Relaxed structures: AlB3P2Sb2

Hydrostatic pressure was applied to AlB3P2Sb2. The atoms and the lattice relaxed at each pressure.

AlB3P2Sb2 (Cmm2), relaxed in r2SCAN+SOC (our DFT code):
{"group": "Cmm2", "cell": {"a": 7.171, "b": 7.323, "c": 5.192}, "sites": [["Al", "2b", 0, 0.5, 0.0465], ["B", "2a", 0, 0, 0.0297], ["B", "4c", 0.25, 0.25, 0.4696], ["P", "4e", 0, 0.2271, 0.2616], ["Sb", "4d", 0.2408, 0, 0.7307]]}

AlB3P2Sb2 (Cmm2), relaxed in MS1 (VASP):
{"group": "Cmm2", "cell": {"a": 7.158, "b": 7.33, "c": 5.207}, "sites": [["Al", "2b", 0, 0.5, 0.0445], ["B", "2a", 0, 0, 0.0342], ["B", "4c", 0.25, 0.25, 0.4682], ["P", "4e", 0, 0.228, 0.2621], ["Sb", "4d", 0.2392, 0, 0.7303]]}

AlB3P2Sb2 (Cmm2), relaxed in HSE06 (our DFT code):
{"group": "Cmm2", "cell": {"a": 7.143, "b": 7.303, "c": 5.17}, "sites": [["Al", "2b", 0, 0.5, 0.0471], ["B", "2a", 0, 0, 0.0288], ["B", "4c", 0.25, 0.25, 0.4696], ["P", "4e", 0, 0.2266, 0.2621], ["Sb", "4d", 0.2405, 0, 0.7303]]}

AlB3P2Sb2 (Cmm2), relaxed in LDA (CP2K):
{"group": "Cmm2", "cell": {"a": 7.073, "b": 7.243, "c": 5.126}, "sites": [["Al", "2b", 0, 0.5, 0.047], ["B", "2a", 0, 0, 0.0302], ["B", "4c", 0.25, 0.25, 0.4687], ["P", "4e", 0, 0.2264, 0.2623], ["Sb", "4d", 0.2409, 0, 0.7305]]}

AlB3P2Sb2 (Cmm2), at 3 GPa, relaxed in r2SCAN (our DFT code):
{"group": "Cmm2", "cell": {"a": 7.094, "b": 7.265, "c": 5.147}, "sites": [["Al", "2b", 0, 0.5, 0.0491], ["B", "2a", 0, 0, 0.0295], ["B", "4c", 0.25, 0.25, 0.4687], ["P", "4e", 0, 0.2262, 0.2617], ["Sb", "4d", 0.2413, 0, 0.7303]]}

AlB3P2Sb2 (Cmm2), at 3 GPa, relaxed in PBEsol (our DFT code):
{"group": "Cmm2", "cell": {"a": 7.018, "b": 7.249, "c": 5.121}, "sites": [["Al", "2b", 0, 0.5, 0.0548], ["B", "2a", 0, 0, 0.0298], ["B", "4c", 0.25, 0.25, 0.467], ["P", "4e", 0, 0.2239, 0.2621], ["Sb", "4d", 0.2423, 0, 0.7287]]}

AlB3P2Sb2 (Cmm2), at 3 GPa, relaxed in r2SCAN+SOC (our DFT code):
{"group": "Cmm2", "cell": {"a": 7.093, "b": 7.266, "c": 5.147}, "sites": [["Al", "2b", 0, 0.5, 0.0489], ["B", "2a", 0, 0, 0.0296], ["B", "4c", 0.25, 0.25, 0.4688], ["P", "4e", 0, 0.2263, 0.2616], ["Sb", "4d", 0.2412, 0, 0.7304]]}

AlB3P2Sb2 (Cmm2), at 3 GPa, relaxed in MS1 (VASP):
{"group": "Cmm2", "cell": {"a": 7.079, "b": 7.273, "c": 5.164}, "sites": [["Al", "2b", 0, 0.5, 0.0467], ["B", "2a", 0, 0, 0.0343], ["B", "4c", 0.25, 0.25, 0.4674], ["P", "4e", 0, 0.2273, 0.2621], ["Sb", "4d", 0.2396, 0, 0.7299]]}

AlB3P2Sb2 (Cmm2), at 3 GPa, relaxed in HSE06 (our DFT code):
{"group": "Cmm2", "cell": {"a": 7.07, "b": 7.248, "c": 5.126}, "sites": [["Al", "2b", 0, 0.5, 0.0495], ["B", "2a", 0, 0, 0.0285], ["B", "4c", 0.25, 0.25, 0.4688], ["P", "4e", 0, 0.2258, 0.2621], ["Sb", "4d", 0.241, 0, 0.73]]}

AlB3P2Sb2 (Cmm2), at 3 GPa, relaxed in LDA (CP2K):
{"group": "Cmm2", "cell": {"a": 7.0, "b": 7.189, "c": 5.082}, "sites": [["Al", "2b", 0, 0.5, 0.0497], ["B", "2a", 0, 0, 0.0299], ["B", "4c", 0.25, 0.25, 0.4679], ["P", "4e", 0, 0.2255, 0.2622], ["Sb", "4d", 0.2415, 0, 0.7301]]}

AlB3P2Sb2 (Cmm2), at 6 GPa, relaxed in r2SCAN (our DFT code):
{"group": "Cmm2", "cell": {"a": 7.024, "b": 7.214, "c": 5.107}, "sites": [["Al", "2b", 0, 0.5, 0.0516], ["B", "2a", 0, 0, 0.0292], ["B", "4c", 0.25, 0.25, 0.468], ["P", "4e", 0, 0.2254, 0.2616], ["Sb", "4d", 0.2418, 0, 0.73]]}

AlB3P2Sb2 (Cmm2), at 6 GPa, relaxed in PBEsol (our DFT code):
{"group": "Cmm2", "cell": {"a": 6.942, "b": 7.206, "c": 5.079}, "sites": [["Al", "2b", 0, 0.5, 0.0589], ["B", "2a", 0, 0, 0.029], ["B", "4c", 0.25, 0.25, 0.4663], ["P", "4e", 0, 0.2226, 0.2617], ["Sb", "4d", 0.2434, 0, 0.7281]]}

AlB3P2Sb2 (Cmm2), at 6 GPa, relaxed in r2SCAN+SOC (our DFT code):
{"group": "Cmm2", "cell": {"a": 7.023, "b": 7.215, "c": 5.106}, "sites": [["Al", "2b", 0, 0.5, 0.0513], ["B", "2a", 0, 0, 0.0294], ["B", "4c", 0.25, 0.25, 0.468], ["P", "4e", 0, 0.2255, 0.2616], ["Sb", "4d", 0.2417, 0, 0.73]]}

AlB3P2Sb2 (Cmm2), at 6 GPa, relaxed in MS1 (VASP):
{"group": "Cmm2", "cell": {"a": 7.009, "b": 7.224, "c": 5.125}, "sites": [["Al", "2b", 0, 0.5, 0.0491], ["B", "2a", 0, 0, 0.0344], ["B", "4c", 0.25, 0.25, 0.4666], ["P", "4e", 0, 0.2266, 0.2621], ["Sb", "4d", 0.2401, 0, 0.7296]]}

AlB3P2Sb2 (Cmm2), at 6 GPa, relaxed in HSE06 (our DFT code):
{"group": "Cmm2", "cell": {"a": 7.004, "b": 7.199, "c": 5.085}, "sites": [["Al", "2b", 0, 0.5, 0.0521], ["B", "2a", 0, 0, 0.0281], ["B", "4c", 0.25, 0.25, 0.4681], ["P", "4e", 0, 0.2249, 0.262], ["Sb", "4d", 0.2416, 0, 0.7297]]}

AlB3P2Sb2 (Cmm2), at 6 GPa, relaxed in LDA (CP2K):
{"group": "Cmm2", "cell": {"a": 6.932, "b": 7.142, "c": 5.043}, "sites": [["Al", "2b", 0, 0.5, 0.0526], ["B", "2a", 0, 0, 0.0293], ["B", "4c", 0.25, 0.25, 0.4672], ["P", "4e", 0, 0.2246, 0.2621], ["Sb", "4d", 0.2423, 0, 0.7297]]}

AlB3P2Sb2 (Cmm2), at 12 GPa, relaxed in r2SCAN (our DFT code):
{"group": "Cmm2", "cell": {"a": 6.901, "b": 7.129, "c": 5.035}, "sites": [["Al", "2b", 0, 0.5, 0.0568], ["B", "2a", 0, 0, 0.0284], ["B", "4c", 0.25, 0.25, 0.4667], ["P", "4e", 0, 0.2237, 0.2613], ["Sb", "4d", 0.2431, 0, 0.7294]]}

AlB3P2Sb2 (Cmm2), at 12 GPa, relaxed in PBEsol (our DFT code):
{"group": "Cmm2", "cell": {"a": 6.8, "b": 7.148, "c": 4.995}, "sites": [["Al", "2b", 0, 0.5, 0.0697], ["B", "2a", 0, 0, 0.0259], ["B", "4c", 0.25, 0.25, 0.4651], ["P", "4e", 0, 0.2196, 0.2603], ["Sb", "4d", 0.2466, 0, 0.7267]]}

AlB3P2Sb2 (Cmm2), at 12 GPa, relaxed in r2SCAN+SOC (our DFT code):
{"group": "Cmm2", "cell": {"a": 6.901, "b": 7.128, "c": 5.034}, "sites": [["Al", "2b", 0, 0.5, 0.0566], ["B", "2a", 0, 0, 0.0284], ["B", "4c", 0.25, 0.25, 0.4667], ["P", "4e", 0, 0.2238, 0.2614], ["Sb", "4d", 0.243, 0, 0.7294]]}

AlB3P2Sb2 (Cmm2), at 12 GPa, relaxed in MS1 (VASP):
{"group": "Cmm2", "cell": {"a": 6.886, "b": 7.139, "c": 5.055}, "sites": [["Al", "2b", 0, 0.5, 0.0541], ["B", "2a", 0, 0, 0.0338], ["B", "4c", 0.25, 0.25, 0.4654], ["P", "4e", 0, 0.225, 0.2619], ["Sb", "4d", 0.2413, 0, 0.7288]]}

AlB3P2Sb2 (Cmm2), at 12 GPa, relaxed in HSE06 (our DFT code):
{"group": "Cmm2", "cell": {"a": 6.888, "b": 7.114, "c": 5.014}, "sites": [["Al", "2b", 0, 0.5, 0.0574], ["B", "2a", 0, 0, 0.0268], ["B", "4c", 0.25, 0.25, 0.4669], ["P", "4e", 0, 0.2231, 0.2618], ["Sb", "4d", 0.243, 0, 0.7292]]}

AlB3P2Sb2 (Cmm2), at 12 GPa, relaxed in LDA (CP2K):
{"group": "Cmm2", "cell": {"a": 6.81, "b": 7.065, "c": 4.97}, "sites": [["Al", "2b", 0, 0.5, 0.0592], ["B", "2a", 0, 0, 0.0277], ["B", "4c", 0.25, 0.25, 0.4661], ["P", "4e", 0, 0.2226, 0.2615], ["Sb", "4d", 0.244, 0, 0.729]]}
